Relaxed structures from a DFT study of Gd on Si's site in Si3N4 (P63/m)

They can include metastable forms and reference structures, such as a clean host or a free molecule. Learned potentials proposed many of the starting structures, and made any amorphous part.

A periodic cell (GdN96Si71, atomic moments summing to 0.7 μB), relaxed in r2SCAN:
168
Lattice="0 13.1731 0 11.4083 6.5866 0 -3.8028 6.5866 -11.6244" pbc="T T T"
N -2.215 8.595 -10.896
N 3.767 10.949 -10.899
N 1.022 11.008 -10.899
Si 5.317 11.625 -10.9
Si -2.186 11.658 -10.899
Si 2.406 12.025 -10.9
N -2.312 13.411 -10.9
N 5.121 13.364 -10.899
Gd 7.542 13.716 -10.899
N 1.341 15.116 -10.9
Si -0.22 15.842 -10.898
N 0.019 17.557 -10.896
N 4.794 17.593 -10.899
N 7.623 17.645 -10.897
N -2.81 17.671 -10.898
Si 1.609 18.242 -10.896
Si -1.313 18.609 -10.895
Si 6.207 18.595 -10.899
N 1.404 19.962 -10.896
N 5.214 21.764 -10.898
Si 3.609 22.403 -10.899
Si -1.488 8.183 -9.452
N 6.252 11.287 -9.458
N 7.613 21.963 -9.454
N -1.451 6.398 -9.445
N 0.099 8.806 -9.397
Si 0.235 10.52 -9.437
N -1.348 11.215 -9.444
N 2.388 12.965 -9.444
Si -2.405 14.331 -9.448
Si 5.089 14.325 -9.381
Si 2.175 14.686 -9.442
N -1.031 15.386 -9.436
N 3.747 15.382 -9.447
Si 4.004 17.086 -9.449
N 2.42 17.793 -9.438
N 6.168 19.555 -9.445
Si 1.427 20.906 -9.435
Si 6.025 21.273 -9.444
N 2.838 21.89 -9.447
Si 7.816 23.67 -9.435
N 6.582 15.068 -9.337
Si 7.397 15.771 -8.061
N 7.592 17.528 -8.088
Si -1.391 5.442 -7.98
N -2.371 8.58 -7.998
Si 3.607 9.24 -7.989
N 3.797 10.95 -8.005
N 1.028 11.013 -7.981
N 8.613 11.008 -7.988
Si -2.22 11.636 -8.013
Si 5.368 11.654 -7.972
Si 2.433 12.02 -7.984
N -2.402 13.372 -8.002
N 1.358 15.139 -7.986
Si -0.216 15.861 -7.98
N -0.008 17.578 -7.986
N 4.811 17.575 -7.996
Si 1.589 18.238 -7.982
Si 6.218 18.584 -8.008
N 1.415 19.959 -7.986
N 5.202 21.741 -7.992
N 5.056 13.336 -7.941
N -1.384 11.197 -6.551
N 6.203 19.539 -6.554
N -1.409 6.382 -6.528
Si 1.385 7.738 -6.534
Si -1.582 8.113 -6.538
N 2.795 8.746 -6.542
N 0.013 8.782 -6.524
Si 0.208 10.501 -6.542
Si 7.811 10.495 -6.531
N 6.228 11.203 -6.537
N 2.383 12.967 -6.532
Si 5.183 14.327 -6.529
Si 2.211 14.692 -6.535
N 6.611 15.319 -6.541
N -1.022 15.354 -6.535
N 3.801 15.37 -6.537
Si 4.008 17.081 -6.539
N 2.421 17.782 -6.533
Si 8.992 20.91 -6.547
Si 6.024 21.265 -6.541
N 7.61 21.952 -6.545
N -0.004 4.384 -5.062
Si 1.588 5.06 -5.076
Si -1.382 5.426 -5.076
N 1.411 6.786 -5.083
N 5.179 8.549 -5.094
Si 3.595 9.256 -5.091
N 1.012 11 -5.086
N 3.798 10.975 -5.09
N 8.618 11.001 -5.083
Si 5.389 11.656 -5.082
Si 2.415 12.02 -5.084
N 5.209 13.376 -5.074
N 1.381 15.146 -5.085
N 8.995 15.139 -5.079
Si -0.21 15.834 -5.07
Si 7.404 15.831 -5.098
N 4.813 17.587 -5.09
N 7.604 17.555 -5.104
Si 9.193 18.239 -5.099
Si 6.221 18.596 -5.096
N 9.014 19.961 -5.101
N 2.419 4.611 -3.623
N 6.19 6.376 -3.647
Si 1.385 7.733 -3.63
Si 6.013 8.1 -3.64
N 0.008 8.778 -3.626
N 2.78 8.765 -3.638
N 7.602 8.783 -3.644
Si 0.206 10.494 -3.639
Si 7.811 10.494 -3.631
N 6.224 11.194 -3.633
N 2.389 12.973 -3.634
N 10.005 12.953 -3.618
Si 5.191 14.33 -3.631
Si 2.218 14.704 -3.629
Si 9.829 14.681 -3.632
N -1.001 15.324 -3.627
N 6.604 15.334 -3.633
N 3.814 15.371 -3.642
Si 4.012 17.088 -3.634
N 10.031 17.789 -3.639
Si 8.986 20.912 -3.647
Si 1.583 5.049 -2.161
Si 6.237 5.432 -2.193
N 1.404 6.784 -2.175
N 5.158 8.549 -2.192
Si 3.586 9.275 -2.191
N 1.008 11.008 -2.182
N 3.794 10.991 -2.18
N 8.615 10.987 -2.176
Si 5.392 11.654 -2.184
Si 2.411 12.03 -2.186
Si 10.02 11.998 -2.164
N 5.218 13.374 -2.18
N 1.429 15.168 -2.167
N 9.007 15.155 -2.18
Si 7.411 15.826 -2.186
N 7.601 17.536 -2.171
N 4.83 17.601 -2.193
Si 9.171 18.24 -2.205
N 8.86 19.922 -2.234
Si -0.21 2.6 -2.107
N -0.014 4.356 -2.082
Si 8.891 7.738 -0.793
N 10.382 8.485 -0.832
N 3.902 15.393 -0.771
Si 4.038 3.934 -0.737
N 2.455 4.628 -0.729
N 6.191 6.378 -0.733
Si 1.397 7.744 -0.726
Si 5.977 8.099 -0.734
N 0.007 8.79 -0.719
N 2.772 8.8 -0.736
N 7.549 8.794 -0.731
Si 0.211 10.496 -0.736
Si 7.806 10.499 -0.723
N 6.222 11.207 -0.729
N 2.35 12.985 -0.721
N 9.969 12.969 -0.728
Si 5.23 14.32 -0.732
Si 9.827 14.687 -0.728
Si 2.315 14.771 -0.716
N 6.641 15.305 -0.726
N 10.054 17.873 -0.717

A periodic cell (GdN96Si71, charge +2, atomic moments summing to 2.2 μB), relaxed in r2SCAN:
168
Lattice="0 13.1731 0 11.4083 6.5866 0 -3.8028 6.5866 -11.6244" pbc="T T T"
N -2.266 8.619 -10.895
N 3.764 10.948 -10.901
N 1.027 11.007 -10.899
Si 5.316 11.608 -10.9
Si -2.08 11.666 -10.9
Si 2.409 12.027 -10.9
N -2.341 13.384 -10.899
N 5.134 13.358 -10.899
Gd 7.558 13.628 -10.901
N 1.336 15.111 -10.9
Si -0.223 15.838 -10.897
N 0.019 17.552 -10.894
N 4.796 17.566 -10.898
N -2.808 17.666 -10.898
N 7.64 17.784 -10.911
Si 1.606 18.242 -10.895
Si -1.309 18.604 -10.895
Si 6.109 18.647 -10.899
N 1.399 19.96 -10.896
N 5.205 21.77 -10.898
Si 3.595 22.404 -10.899
N -1.475 6.406 -9.454
Si -1.501 8.189 -9.455
N 6.26 11.287 -9.463
N 3.742 15.38 -9.452
N 7.609 21.956 -9.459
N 0.088 8.8 -9.407
Si 0.261 10.506 -9.432
N -1.327 11.207 -9.436
N 2.399 12.965 -9.444
Si -2.416 14.331 -9.435
Si 5.068 14.318 -9.397
Si 2.164 14.682 -9.442
N -1.036 15.372 -9.44
Si 3.988 17.082 -9.438
N 2.418 17.796 -9.438
N 6.146 19.564 -9.446
Si 1.423 20.901 -9.435
Si 6.013 21.293 -9.442
N 2.828 21.897 -9.444
Si 7.822 23.663 -9.434
N 6.583 15.07 -9.35
N 7.59 17.533 -8.124
Si -1.396 5.444 -7.982
N -2.381 8.578 -7.997
Si 3.601 9.247 -7.986
N 1.038 11.008 -7.977
N 3.805 10.958 -8.007
Si -2.209 11.641 -8.01
Si 5.38 11.645 -7.972
Si 2.437 12.021 -7.982
N 5.101 13.348 -7.956
N -2.409 13.368 -7.999
N 1.355 15.138 -7.986
Si 7.401 15.779 -8.044
Si -0.22 15.859 -7.98
N -0.014 17.577 -7.991
N 4.812 17.568 -7.998
Si 1.583 18.24 -7.981
Si 6.204 18.59 -8.005
N 1.409 19.959 -7.986
N 5.198 21.747 -7.99
N 8.614 24.176 -7.99
N -1.385 11.195 -6.553
N 6.202 19.54 -6.558
N -1.413 6.381 -6.529
Si 1.386 7.739 -6.535
Si -1.582 8.11 -6.534
N 0.009 8.783 -6.528
N 2.792 8.751 -6.541
Si 0.212 10.5 -6.539
Si 7.813 10.494 -6.53
N 6.233 11.205 -6.537
N 2.399 12.969 -6.534
Si 5.185 14.336 -6.522
Si 2.21 14.693 -6.535
N 6.609 15.33 -6.544
N -1.024 15.354 -6.534
N 3.802 15.371 -6.542
Si 4.004 17.083 -6.535
N 2.417 17.781 -6.534
Si 8.99 20.912 -6.541
Si 6.021 21.269 -6.539
N 7.608 21.951 -6.546
Si 1.59 5.064 -5.077
Si -1.387 5.427 -5.076
N 1.41 6.787 -5.084
N 5.177 8.546 -5.093
Si 3.595 9.257 -5.088
N 1.014 11.003 -5.087
N 3.801 10.975 -5.087
N 8.619 10.998 -5.081
Si 5.39 11.657 -5.082
Si 2.42 12.02 -5.082
N 5.214 13.379 -5.078
N 1.38 15.145 -5.085
N 8.992 15.138 -5.079
Si -0.208 15.835 -5.073
Si 7.405 15.833 -5.095
N 4.813 17.591 -5.091
N 7.605 17.557 -5.121
Si 9.197 18.242 -5.099
Si 6.221 18.598 -5.098
N 9.016 19.963 -5.097
N -0.004 4.386 -5.046
Si 8.986 20.919 -3.65
N 2.418 4.609 -3.621
N 6.205 6.377 -3.646
Si 1.384 7.735 -3.636
Si 6.011 8.101 -3.64
N 0.006 8.778 -3.626
N 2.779 8.764 -3.635
N 7.601 8.781 -3.638
Si 0.209 10.494 -3.642
Si 7.806 10.493 -3.635
N 6.222 11.195 -3.631
N 2.388 12.973 -3.63
N 10.003 12.954 -3.615
Si 5.189 14.33 -3.632
Si 2.22 14.701 -3.632
Si 9.827 14.685 -3.633
N -1.001 15.331 -3.623
N 6.599 15.341 -3.635
N 3.812 15.372 -3.64
Si 4.014 17.087 -3.636
N 10.034 17.791 -3.64
Si 1.595 5.054 -2.164
Si 6.241 5.432 -2.195
N 1.395 6.781 -2.177
N 5.155 8.548 -2.191
Si 3.581 9.274 -2.188
N 1.008 11.004 -2.18
N 3.789 10.991 -2.167
N 8.616 10.977 -2.174
Si 5.386 11.654 -2.184
Si 2.407 12.032 -2.182
Si 10.006 12.004 -2.168
N 5.214 13.374 -2.181
N 1.42 15.169 -2.167
N 9.003 15.162 -2.182
Si 7.405 15.832 -2.188
N 7.609 17.544 -2.175
N 4.841 17.595 -2.198
Si 9.183 18.233 -2.204
N 8.899 19.933 -2.219
Si -0.208 2.603 -2.12
N -0.016 4.36 -2.046
Si 8.873 7.733 -0.778
N 10.384 8.486 -0.815
N 3.891 15.387 -0.76
Si 4.064 3.92 -0.742
N 2.478 4.622 -0.739
N 6.202 6.377 -0.734
Si 1.387 7.744 -0.74
Si 5.966 8.094 -0.733
N 0.003 8.783 -0.713
N 2.766 8.785 -0.73
N 7.544 8.791 -0.724
Si 0.216 10.49 -0.737
Si 7.79 10.494 -0.733
N 6.221 11.21 -0.728
N 2.327 12.993 -0.71
N 9.945 12.979 -0.727
Si 5.226 14.315 -0.733
Si 9.815 14.707 -0.73
Si 2.302 14.778 -0.712
N 6.631 15.311 -0.729
N 10.063 17.876 -0.713

A periodic cell (GdN48Si35, charge +2, net moment 3 μB), relaxed in HSE06:
84
Lattice="3.8028 -6.5866 5.8122 -7.6055 0 5.8122 -3.8028 -6.5866 -5.8122" pbc="T T T"
Gd -3.841 -6.159 -5.158
N -2.797 -8.746 -2.181
N -6.254 -6.379 -2.172
N -2.363 -4.541 -2.189
N -1.037 -11.24 -0.796
Si -3.611 -9.252 -0.735
N -5.177 -8.522 -0.733
N -9.071 -6.738 -0.707
N -1.476 -6.739 -0.734
Si -6.176 -5.408 -0.725
Si -1.582 -5.009 -0.728
N -4.757 -4.431 -0.724
N -1.351 -1.863 -0.733
N -2.809 -8.753 0.724
N 0.035 -8.504 0.697
Si -5.997 -8.08 0.728
Si -8.901 -7.719 0.733
Si -1.534 -7.636 0.718
N -6.203 -6.361 0.724
N -2.393 -4.533 0.727
Si -4.008 -3.918 0.732
N -3.847 -2.201 0.688
Si -2.291 -1.557 0.71
N -7.58 -8.774 0.751
N -1.345 -1.869 2.145
Si -2.597 -12.034 2.189
Si -5.448 -11.621 2.184
N -3.864 -10.931 2.157
Si -3.62 -9.228 2.184
N -5.197 -8.528 2.19
N -9.067 -6.757 2.18
N -1.467 -6.743 2.17
Si -6.183 -5.424 2.186
Si 1.384 -5.4 2.177
Si -9.106 -4.971 2.163
Si -1.593 -5.013 2.183
N -7.519 -4.354 2.22
N -4.789 -4.41 2.184
N 0.004 -4.358 2.161
Si -7.341 -2.651 2.182
Si 0.221 -2.66 2.178
N -1.028 -11.311 2.326
N -0.016 -8.807 3.483
Si -0.175 -10.528 3.619
N -2.762 -8.748 3.604
Si -6.027 -8.097 3.649
Si 1.575 -8.094 3.585
Si -9.013 -7.718 3.646
Si -1.38 -7.719 3.603
N -6.211 -6.373 3.636
N 1.259 -6.407 3.574
N -2.427 -4.563 3.629
Si -4.015 -3.878 3.635
N -3.804 -2.161 3.622
N -6.572 -2.128 3.641
Si -2.212 -1.51 3.633
Si -5.177 -1.108 3.634
N -6.208 -11.155 3.655
Si -7.835 -10.532 3.719
N -7.634 -8.773 3.771
N -3.71 -10.933 5.046
Si 1.274 -5.423 5.014
Si -5.303 -11.535 5.102
Si -3.537 -9.23 5.068
N -5.126 -8.534 5.065
N -1.402 -6.779 5.062
Si -6.212 -5.399 5.066
Si -1.629 -5.053 5.081
N -7.591 -4.359 5.103
N -4.832 -4.359 5.085
N -0.055 -4.362 5.078
Si -7.381 -2.66 5.069
N -6.078 -11.136 6.545
N -2.777 -8.721 6.534
Si -5.846 -8.045 6.525
Si -1.393 -7.702 6.527
N 1.326 -6.392 6.52
N -6.142 -6.347 6.524
N -2.461 -4.625 6.532
N -6.61 -2.056 6.529
Si -4.022 -3.906 6.554
N -5.125 -8.525 7.993
N -1.388 -6.756 7.987
N -4.823 -4.377 8.009

A periodic cell (GdN48Si35, charge +1, net moment 2 μB), relaxed in HSE06:
84
Lattice="3.8028 -6.5866 5.8122 -7.6055 0 5.8122 -3.8028 -6.5866 -5.8122" pbc="T T T"
N -2.803 -8.737 -2.181
N -2.352 -4.532 -2.197
N -6.347 -6.408 -2.137
N -1.044 -11.234 -0.833
Si -3.617 -9.251 -0.736
N -5.188 -8.53 -0.731
N -9.073 -6.737 -0.705
N -1.467 -6.739 -0.738
Si -6.179 -5.427 -0.73
Si -1.583 -5.004 -0.737
N -4.755 -4.451 -0.739
N -1.36 -1.871 -0.727
Gd -0.058 -12.64 0.704
N -7.591 -8.774 0.749
N -2.818 -8.743 0.718
N 0.034 -8.504 0.711
Si -6.002 -8.085 0.731
Si -8.918 -7.714 0.731
Si -1.531 -7.641 0.716
N -6.203 -6.368 0.734
N -2.393 -4.541 0.723
Si -4.008 -3.923 0.707
N -3.845 -2.201 0.69
Si -2.291 -1.538 0.715
Si -2.511 -12.006 2.235
Si -5.424 -11.624 2.184
N -3.845 -10.943 2.165
Si -3.609 -9.246 2.183
N -5.194 -8.538 2.189
N -9.061 -6.749 2.18
N -1.463 -6.747 2.17
Si -6.175 -5.427 2.185
Si 1.384 -5.404 2.183
Si -9.088 -4.96 2.167
Si -1.592 -5.017 2.179
N -4.779 -4.421 2.171
N 0.004 -4.356 2.163
N -7.5 -4.348 2.23
Si 0.206 -2.652 2.181
Si -7.337 -2.643 2.188
N -1.361 -1.872 2.158
N -1.015 -11.262 2.273
N -0.018 -8.816 3.498
N -6.197 -11.151 3.649
Si -0.205 -10.569 3.553
N -2.77 -8.735 3.607
Si -6.024 -8.103 3.646
Si 1.563 -8.106 3.596
Si -9.011 -7.717 3.641
Si -1.371 -7.727 3.606
N -6.206 -6.376 3.638
N 1.248 -6.414 3.575
N -2.428 -4.576 3.627
Si -4.016 -3.892 3.626
N -3.819 -2.183 3.622
N -6.573 -2.125 3.649
Si -2.24 -1.502 3.642
Si -5.172 -1.105 3.638
Si -7.831 -10.542 3.703
N -7.633 -8.776 3.759
N -3.703 -10.93 5.049
Si 1.28 -5.423 5.02
Si -5.292 -11.54 5.097
Si -3.536 -9.231 5.069
N -5.128 -8.532 5.067
N -1.406 -6.78 5.064
Si -6.215 -5.401 5.069
Si -1.624 -5.055 5.08
N -7.588 -4.355 5.107
N -4.825 -4.376 5.08
N -0.054 -4.362 5.073
Si -7.389 -2.647 5.076
N -6.034 -11.1 6.542
N -2.776 -8.722 6.535
Si -5.851 -8.054 6.532
Si -1.391 -7.703 6.53
N -6.15 -6.352 6.526
N 1.324 -6.382 6.531
N -2.451 -4.619 6.533
Si -4.018 -3.909 6.546
N -6.619 -2.054 6.54
N -5.122 -8.521 8.001
N -1.413 -6.763 7.987
N -4.818 -4.386 7.994

A periodic cell (GdN48Si35, net moment 1 μB), relaxed in HSE06:
84
Lattice="3.8028 -6.5866 5.8122 -7.6055 0 5.8122 -3.8028 -6.5866 -5.8122" pbc="T T T"
N -2.803 -8.731 -2.179
N -2.348 -4.543 -2.193
N -6.359 -6.404 -2.133
N -1.039 -11.251 -0.846
Si -3.607 -9.235 -0.722
N -5.189 -8.524 -0.732
N -1.444 -6.75 -0.732
N -9.064 -6.746 -0.713
Si -6.181 -5.416 -0.728
Si -1.574 -5.026 -0.734
N -4.75 -4.456 -0.734
N -1.364 -1.865 -0.727
Gd -0.063 -12.629 0.702
N -7.588 -8.769 0.736
N -2.818 -8.715 0.721
N 0.009 -8.666 0.719
Si -6.002 -8.077 0.732
Si -8.918 -7.713 0.731
Si -1.41 -7.707 0.72
N -6.207 -6.359 0.737
N -2.385 -4.543 0.723
Si -3.999 -3.925 0.707
N -3.847 -2.201 0.699
Si -2.293 -1.532 0.715
Si -2.513 -12.002 2.237
Si -5.419 -11.617 2.183
N -3.841 -10.932 2.164
Si -3.603 -9.226 2.174
N -5.197 -8.532 2.189
N -9.05 -6.758 2.185
N -1.45 -6.756 2.171
Si -6.176 -5.417 2.19
Si 1.394 -5.403 2.167
Si -9.082 -4.971 2.171
Si -1.583 -5.038 2.175
N -4.772 -4.421 2.17
N 0.007 -4.352 2.166
N -7.5 -4.337 2.23
Si 0.207 -2.652 2.185
Si -7.374 -2.624 2.179
N -1.36 -1.863 2.159
N -1.01 -11.282 2.29
N -0.025 -8.819 3.539
N -6.193 -11.154 3.649
Si -0.197 -10.567 3.555
N -2.785 -8.721 3.614
Si 1.551 -8.104 3.589
Si -1.373 -7.726 3.605
N -6.199 -6.366 3.639
N 1.243 -6.411 3.569
N -2.421 -4.575 3.623
Si -4.007 -3.89 3.622
N -3.818 -2.181 3.611
N -6.588 -2.114 3.64
Si -2.241 -1.495 3.643
Si -5.177 -1.109 3.631
Si -7.827 -10.532 3.705
N -7.63 -8.776 3.727
Si -6.029 -8.099 3.651
Si -9.001 -7.719 3.65
N -3.702 -10.918 5.046
Si 1.28 -5.421 5.011
Si -5.285 -11.548 5.095
Si -3.57 -9.21 5.073
N -5.16 -8.527 5.08
N -1.407 -6.774 5.067
Si -6.204 -5.399 5.082
Si -1.618 -5.049 5.079
N -7.585 -4.35 5.103
N -4.82 -4.358 5.072
N -0.05 -4.352 5.075
Si -7.395 -2.645 5.073
N -6.012 -11.148 6.543
N -2.787 -8.712 6.535
Si -5.991 -8.066 6.531
Si -1.396 -7.704 6.528
N 1.315 -6.378 6.531
N -6.117 -6.322 6.524
N -2.447 -4.613 6.532
Si -4.016 -3.904 6.545
N -6.62 -2.052 6.538
N -5.157 -8.518 7.988
N -1.412 -6.759 7.984
N -4.814 -4.371 7.996

A periodic cell (GdN48Si35, charge -1), relaxed in HSE06:
84
Lattice="3.8028 -6.5866 5.8122 -7.6055 0 5.8122 -3.8028 -6.5866 -5.8122" pbc="T T T"
N -2.792 -8.742 -2.175
N -2.403 -4.579 -2.192
N -6.308 -6.474 -2.107
Si -4.04 -3.967 -2.067
N -1.255 -11.071 -1.111
N -8.978 -6.819 -0.751
Si -3.568 -9.299 -0.726
N -5.148 -8.567 -0.706
N -1.49 -6.74 -0.739
Si -6.193 -5.453 -0.709
Si -1.583 -5.021 -0.733
N -1.373 -1.948 -0.746
N -4.767 -4.478 -0.602
Gd -0.376 -10.498 0.73
N -7.587 -8.774 0.707
N -2.708 -8.83 0.732
N 0.06 -8.425 0.749
Si -5.997 -8.11 0.737
Si -8.963 -7.722 0.727
Si -1.388 -7.636 0.735
N -2.372 -4.558 0.746
N -3.783 -2.186 0.73
Si -2.192 -1.496 0.722
N -6.193 -6.393 0.752
Si -3.971 -3.908 0.78
N -3.874 -10.997 2.158
Si -3.579 -9.296 2.189
N -5.16 -8.559 2.186
N -8.967 -6.816 2.21
N -1.512 -6.744 2.207
Si -6.19 -5.445 2.195
Si 1.412 -5.403 2.169
Si -9.124 -5.086 2.186
Si -1.569 -5.029 2.202
N -7.54 -4.393 2.237
N -4.785 -4.437 2.194
N 0.025 -4.37 2.192
Si -7.375 -2.682 2.184
Si 0.229 -2.653 2.178
N -1.36 -1.954 2.181
Si -2.539 -12.08 2.276
N -1.252 -11.088 2.568
Si -7.84 -10.514 3.535
N 1.269 -6.466 3.543
N -6.242 -11.22 3.632
N -0.032 -8.835 3.639
N -2.795 -8.747 3.633
Si 1.56 -8.161 3.592
Si -1.386 -7.747 3.62
N -6.179 -6.388 3.647
N -2.417 -4.587 3.643
Si -4 -3.912 3.618
N -6.57 -2.161 3.629
N -3.792 -2.222 3.599
Si -5.155 -1.166 3.62
N -7.596 -8.796 3.659
Si -6.001 -8.117 3.65
Si -8.98 -7.746 3.658
Si -2.206 -1.566 3.654
N -3.739 -10.981 5.027
Si 1.273 -5.494 4.982
N -4.824 -4.362 5.036
Si -5.324 -11.68 5.068
Si -3.576 -9.271 5.082
N -5.147 -8.547 5.092
N -1.413 -6.805 5.082
Si -6.2 -5.395 5.07
Si -1.626 -5.082 5.09
N -7.591 -4.367 5.093
N -0.06 -4.412 5.095
Si -7.386 -2.648 5.078
N -6.006 -11.298 6.533
N -2.766 -8.779 6.538
Si -5.955 -7.994 6.534
Si -1.373 -7.754 6.53
N -6.04 -6.275 6.516
N 1.427 -6.348 6.534
N -2.467 -4.646 6.525
Si -4.016 -3.894 6.477
N -6.583 -2.138 6.534
N -4.813 -4.371 7.893
N -5.145 -8.549 7.977
N -1.405 -6.803 7.977
Si -1.642 -5.082 7.983

A periodic cell (GdN48Si35, charge +3), relaxed in HSE06:
84
Lattice="3.8028 -6.5866 5.8122 -7.6055 0 5.8122 -3.8028 -6.5866 -5.8122" pbc="T T T"
N -2.833 -8.761 -2.17
Si -1.427 -7.774 -2.151
N -6.251 -6.435 -2.196
N -2.412 -4.567 -2.184
N -1.101 -11.051 -0.827
Si -3.714 -9.277 -0.774
Si -6.183 -5.487 -0.762
Si -1.56 -5.017 -0.783
N -5.264 -8.586 -0.746
N -1.535 -6.763 -0.742
N -9.055 -6.735 -0.694
N -4.792 -4.455 -0.735
N -1.395 -2.03 -0.742
Gd -0.783 -9.516 0.693
N -2.994 -8.546 0.718
Si -6.073 -8.135 0.716
Si -9.014 -7.738 0.729
Si -2.354 -6.92 0.736
N -6.181 -6.409 0.713
N -2.526 -4.954 0.744
Si -4.067 -3.96 0.727
N -3.767 -2.269 0.689
Si -2.204 -1.532 0.714
N -7.658 -8.795 0.758
Si -5.412 -11.665 2.143
N -3.829 -10.977 2.13
Si -2.443 -12.047 2.173
N -1.103 -11.036 2.244
Si -3.694 -9.275 2.208
N -5.262 -8.578 2.188
N -9.032 -6.819 2.204
N -1.515 -6.754 2.198
Si -6.214 -5.487 2.172
Si 1.379 -5.46 2.189
N -7.576 -4.425 2.207
N -4.834 -4.445 2.19
N 0.014 -4.398 2.162
Si -7.229 -2.746 2.206
Si 0.201 -2.671 2.171
N -1.412 -2.051 2.164
Si -9.144 -5.12 2.271
Si -1.559 -5.013 2.282
N 0 -8.801 3.455
N -6.213 -11.173 3.605
Si -7.846 -10.574 3.635
Si -0.244 -10.541 3.585
N -2.736 -8.789 3.561
Si -6.035 -8.117 3.646
Si 1.589 -8.133 3.627
Si -1.371 -7.748 3.609
N -6.262 -6.408 3.636
N 1.341 -6.435 3.605
Si -4.049 -3.913 3.648
N -3.848 -2.206 3.631
Si -2.263 -1.556 3.604
Si -5.18 -1.123 3.65
N -2.446 -4.583 3.666
N -6.537 -2.199 3.669
N -7.633 -8.814 3.869
Si -5.298 -11.602 4.987
N -3.719 -10.985 5.032
Si -3.45 -9.298 5.034
N -4.981 -8.473 4.98
N -1.396 -6.822 5.072
Si -6.236 -5.456 5.074
Si 1.356 -5.47 5.069
Si -1.616 -5.09 5.105
N -7.598 -4.394 5.121
N -4.845 -4.447 5.086
N -0.028 -4.4 5.099
Si -7.386 -2.669 5.094
N -2.708 -8.815 6.529
Si -5.531 -8.007 6.485
Si -1.319 -7.76 6.535
N -6.214 -6.466 6.529
N 1.353 -6.421 6.526
N -2.464 -4.636 6.528
Si -4.039 -3.931 6.528
N -6.61 -2.159 6.543
N -5.952 -10.926 6.569
N -6.259 -9.736 6.992
N -4.983 -8.504 8.022
N -1.411 -6.804 7.984
N -4.829 -4.445 7.967

A periodic cell (GdN48Si35, charge +2, net moment 3 μB), relaxed in DD-RSH-CAM:
84
Lattice="3.8028 -6.5866 5.8122 -7.6055 0 5.8122 -3.8028 -6.5866 -5.8122" pbc="T T T"
Gd -3.838 -6.16 -5.188
N -2.805 -8.748 -2.18
N -6.249 -6.376 -2.167
N -2.359 -4.552 -2.192
Si -3.967 -3.937 -2.179
N -1.043 -11.235 -0.813
Si -3.62 -9.256 -0.736
N -5.181 -8.52 -0.732
N -9.065 -6.75 -0.708
N -1.479 -6.746 -0.737
Si -6.175 -5.406 -0.72
Si -1.579 -5.015 -0.729
N -4.756 -4.431 -0.72
N -1.357 -1.86 -0.732
N -7.58 -8.774 0.747
N -2.816 -8.757 0.725
N 0.036 -8.475 0.703
Si -6 -8.076 0.728
Si -8.906 -7.729 0.732
Si -1.555 -7.629 0.718
N -6.196 -6.358 0.729
N -2.391 -4.544 0.728
Si -4 -3.918 0.731
N -3.844 -2.2 0.691
Si -2.294 -1.548 0.711
N -1.352 -1.868 2.147
Si -2.6 -12.033 2.197
Si -5.446 -11.628 2.185
N -3.865 -10.931 2.16
Si -3.629 -9.228 2.186
N -5.202 -8.525 2.191
N -9.065 -6.767 2.181
N -1.471 -6.749 2.172
Si -6.177 -5.417 2.187
Si 1.391 -5.391 2.176
Si -9.092 -4.983 2.164
Si -1.589 -5.017 2.184
N -7.514 -4.35 2.221
N -4.783 -4.406 2.181
N 0.004 -4.359 2.162
Si 0.212 -2.661 2.179
Si -7.348 -2.648 2.182
N -1.03 -11.308 2.348
N -0.019 -8.805 3.49
N -2.77 -8.75 3.605
Si -6.033 -8.091 3.648
Si 1.57 -8.088 3.586
Si -9.014 -7.731 3.644
Si -1.387 -7.723 3.607
N -6.206 -6.366 3.637
N 1.256 -6.404 3.569
N -2.424 -4.569 3.629
Si -4.007 -3.878 3.632
N -3.804 -2.162 3.62
N -6.578 -2.132 3.641
Si -2.218 -1.504 3.636
Si -5.181 -1.117 3.633
N -6.203 -11.161 3.656
Si -7.832 -10.536 3.712
N -7.632 -8.777 3.764
N -3.711 -10.932 5.044
Si 1.277 -5.416 5.007
Si -5.295 -11.55 5.1
Si -3.545 -9.23 5.068
N -5.133 -8.528 5.066
N -1.406 -6.784 5.065
Si -6.206 -5.387 5.064
Si -1.628 -5.059 5.081
N -7.592 -4.357 5.101
N -4.824 -4.355 5.079
N -0.057 -4.366 5.079
Si -7.387 -2.657 5.069
N -6.058 -11.152 6.547
N -2.782 -8.723 6.533
Si -5.832 -8.018 6.525
Si -1.396 -7.709 6.529
N 1.33 -6.382 6.523
N -6.138 -6.331 6.521
N -2.456 -4.629 6.534
Si -4.014 -3.907 6.549
N -6.617 -2.06 6.532
N -5.129 -8.517 7.992
N -1.387 -6.762 7.988
N -4.815 -4.375 8.001
